Computed properties of NaLi2Ba3SbBi2 (Imm2)

This crystal was derived from Na3Ba3SbBi2 (P-62m) by replacing 66.7% of the Na by Li in an ordered pattern, then rearranging the Na and Li atoms into a pattern of space group Imm2.

Method
We optimised the atoms and lattice with plane-wave PBEsol in VASP, keeping the symmetry. We then ran the hybrid HSE06 (VASP) on the result. For comparison we relaxed it with the machine-learned potential SevenNet-l3i5.

Computing times, on virtual CPUs of a shared Intel Xeon server
Method | k-points | One run
PBEsol (VASP) | 3×3×3 | not given
r2SCAN (GPAW) | 3×3×3 | 11 min on 8 CPUs
MN15-L (VASP) | 3×3×3 | not given
HSE06 (VASP) | 2×2×2 | not given
r2SCANh (VASP) | 2×2×2 | not given
SevenNet-l3i5 | n/a | under 1 s on 1 CPU
One run is the wall time to compute the 18-atom cell from scratch, at fixed geometry with those k-points, plus any analysis of its bands, orbitals and charges, which differs between methods.

Spin-orbit coupling is left out of the properties listed below, though the crystal holds Bi and Sb.

Structure
The crystal is orthorhombic (Imm2). Its primitive cell in POSCAR format:
NaLi2Ba3SbBi2
1.0
8.2123 0.115 0
-4.2074 7.1736 5.0084
-4.0049 -7.2886 5.0084
Li Na Sb Ba Bi
4 2 2 6 4
Direct
0.219 0 0
0.7311 0.5 0.5
0.8663 0.8842 0.1158
0.8663 0.1158 0.8842
0.375 0.3834 0.6166
0.375 0.6166 0.3834
0.2273 0.2349 0.2349
0.7574 0.7651 0.7651
0.8126 0.2476 0.2476
0.3173 0.7524 0.7524
0.4378 0.4549 0.0366
0.9463 0.9634 0.5451
0.9463 0.5451 0.9634
0.4378 0.0366 0.4549
0.9739 0.3347 0.6653
0.4889 0.8369 0.1631
0.4889 0.1631 0.8369
0.9739 0.6653 0.3347

Stability
At 0 K, SevenNet-l3i5 finds no imaginary vibration in a supercell of 36 atoms.

Properties
Method | Band gap (eV) | Formation energy (eV/atom) | Volume per atom (Å³) | Bulk modulus (GPa)
PBEsol | 0.59 | −0.850 | 33.05 | n/a
HSE06 | 1.16 | n/a | n/a | n/a
SevenNet-l3i5 | n/a | −0.832 | 34.97 | 27

In PBEsol the gap is direct in this ordered cell; the valence edge is mainly Bi p; the conduction edge is mainly Ba d.